Relaxed structures: WTi3C4

In WTi3C4, one W atom in 4 was replaced by V or Re. All runs used one cell of 32 atoms, in which the atoms and the lattice relaxed.

V substituting for W in WTi3C4 (I4/mmm), 1 in 4, relaxed in r2SCAN:
{"group": "I4/mmm", "cell": {"a": 6.098, "c": 17.261}, "sites": [["C", "4e", 0, 0, 0.1252], ["C", "4e", 0, 0, 0.3758], ["C", "8f", 0.25, 0.25, 0.25], ["C", "8g", 0, 0.5, 0.1245], ["C", "8h", 0.2484, 0.2484, 0.5], ["Ti", "4c", 0, 0.5, 0], ["Ti", "4e", 0, 0, 0.2498], ["Ti", "16m", 0.2488, 0.2488, 0.3758], ["V", "2b", 0, 0, 0.5], ["W", "2a", 0, 0, 0], ["W", "4d", 0, 0.5, 0.25]]}

V substituting for W in WTi3C4 (I4/mmm), 1 in 4, relaxed in PBEsol:
{"group": "I4/mmm", "cell": {"a": 6.056, "c": 17.14}, "sites": [["C", "4e", 0, 0, 0.1255], ["C", "4e", 0, 0, 0.3759], ["C", "8f", 0.25, 0.25, 0.25], ["C", "8g", 0, 0.5, 0.1243], ["C", "8h", 0.2478, 0.2478, 0.5], ["Ti", "4c", 0, 0.5, 0], ["Ti", "4e", 0, 0, 0.25], ["Ti", "16m", 0.249, 0.249, 0.3757], ["V", "2b", 0, 0, 0.5], ["W", "2a", 0, 0, 0], ["W", "4d", 0, 0.5, 0.25]]}

Re substituting for W in WTi3C4 (I4/mmm), 1 in 4, relaxed in r2SCAN:
{"group": "I4/mmm", "cell": {"a": 6.102, "c": 17.299}, "sites": [["C", "4e", 0, 0, 0.1259], ["C", "4e", 0, 0, 0.3738], ["C", "8f", 0.25, 0.25, 0.25], ["C", "8g", 0, 0.5, 0.1241], ["C", "8h", 0.249, 0.249, 0], ["Re", "2b", 0, 0, 0.5], ["Ti", "4c", 0, 0.5, 0], ["Ti", "4e", 0, 0, 0.2508], ["Ti", "16m", 0.2489, 0.2489, 0.3754], ["W", "2a", 0, 0, 0], ["W", "4d", 0, 0.5, 0.25]]}

Re substituting for W in WTi3C4 (I4/mmm), 1 in 4, relaxed in PBEsol:
{"group": "I4/mmm", "cell": {"a": 6.063, "c": 17.171}, "sites": [["C", "4e", 0, 0, 0.1261], ["C", "4e", 0, 0, 0.374], ["C", "8f", 0.25, 0.25, 0.25], ["C", "8g", 0, 0.5, 0.1239], ["C", "8h", 0.2496, 0.2496, 0], ["Re", "2b", 0, 0, 0.5], ["Ti", "4c", 0, 0.5, 0], ["Ti", "4e", 0, 0, 0.2508], ["Ti", "16m", 0.2492, 0.2492, 0.3752], ["W", "2a", 0, 0, 0], ["W", "4d", 0, 0.5, 0.25]]}
